Crystal record: Rh3PtCu3 (R3m)

This crystal was modelled from Co3PtCu3 (R3m; itself made from Co by substitution) by replacing Co by Rh.

VASP relaxed the cell in PBEsol, with PBE PAW potentials (Cu, Rh_pv, Pt), a 500 eV cutoff, Gaussian smearing of 0.1 eV. That geometry also served for MS1 (VASP). A copy was also relaxed with the machine-learned potential SevenNet-l3i5.

Computing times, on virtual CPUs of a shared Intel Xeon server
Method | k-points | One run
PBEsol (VASP) | 18×18×18 | not given
r2SCAN (VASP) | 18×18×18 | not given
MS1 (VASP) | 18×18×18 | not given
SevenNet-l3i5 | n/a | 1.1 s on 1 CPU
PBEsol+DMFT (w2dynamics) | 14×14×14 | 11 min on 16 CPUs
One run is the wall time to compute the 7-atom cell from scratch, at fixed geometry with those k-points, plus any analysis of its bands, orbitals and charges, which differs between methods. DMFT's k-points and times are for primitive cells, which can have fewer atoms, and one run covers its bands and all the iterations of its loop.

MS1 is a meta-GGA “made simple”, with one fitted parameter. The density of states is a broadened average over interpolated bands, and can be 20% or more from the value at the Fermi level itself.

{"space_group": "R3m (No. 160, hexagonal axes)", "abc_angstrom": [2.658, 2.658, 44.648], "angles": [90, 90, 120], "sites": [["Rh", "3a", 0, 0, 0.2867], ["Rh", "3a", 0, 0, 0.1406], ["Rh", "3a", 0, 0, 0.7138], ["Cu", "3a", 0, 0, 0.0002], ["Cu", "3a", 0, 0, 0.5732], ["Cu", "3a", 0, 0, 0.4272], ["Pt", "3a", 0, 0, 0.8583]]}

Property | PBEsol | SevenNet-l3i5 | MS1
Formation energy (eV/atom) | 0.052 | 0.022 | n/a
Volume per atom (Å³) | 13.01 | 13.69 | n/a
Bulk modulus (GPa) | n/a | 213 | n/a
Density of states at E_F (states/eV per atom) | 1.37 | n/a | 1.23

It has no band gap in PBEsol, and the states at the Fermi level are mainly Rh d. Dynamical mean-field theory (PBEsol+DMFT in w2dynamics; U = 4.5 eV and J = 0.67 eV on Rh d) describes the paramagnet at 600 K. Such results depend on U and J. The paramagnet is a Fermi liquid. It has a mass enhancement of 1.2 and no large unscreened d moment.

At 0 K, SevenNet-l3i5 finds no imaginary vibration at the zone centre. In PBEsol it is unstable against its elements.